Relaxed structures: RuIn3

In RuIn3, every Ru atom was replaced by Fe or Os. Each began in the structure of RuIn3, and the atoms and the lattice relaxed within its symmetry.

FeIn3 (P42/mnm), relaxed in HISS (doubtful: a missing or small moment may come from starting with too little spin, or none):
{"group": "P4_2/mnm", "cell": {"a": 6.795, "c": 7.036}, "sites": [["Fe", "4f", 0.1526, 0.1526, 0], ["In", "4c", 0, 0.5, 0], ["In", "8j", 0.1539, 0.8461, 0.2385]]}

OsIn3 (P42/mnm), relaxed in HISS:
{"group": "P4_2/mnm", "cell": {"a": 6.986, "c": 7.301}, "sites": [["In", "4c", 0, 0.5, 0], ["In", "8j", 0.1553, 0.8447, 0.2362], ["Os", "4f", 0.1563, 0.1563, 0]]}

FeIn3 (P42/mnm), held on the lattice of RuIn3, spin-polarized, relaxed in PBEsol:
{"group": "P4_2/mnm", "cell": {"a": 6.983, "c": 7.235}, "sites": [["Fe", "4f", 0.1422, 0.1422, 0], ["In", "4c", 0, 0.5, 0], ["In", "8j", 0.1594, 0.8406, 0.244]]}

FeIn3 (P42/mnm), held on the lattice of RuIn3, spin-polarized, relaxed in HISS (doubtful):
{"group": "P4_2/mnm", "cell": {"a": 6.977, "c": 7.224}, "sites": [["Fe", "4f", 0.128, 0.128, 0], ["In", "4c", 0, 0.5, 0], ["In", "8j", 0.1611, 0.8389, 0.2523]]}
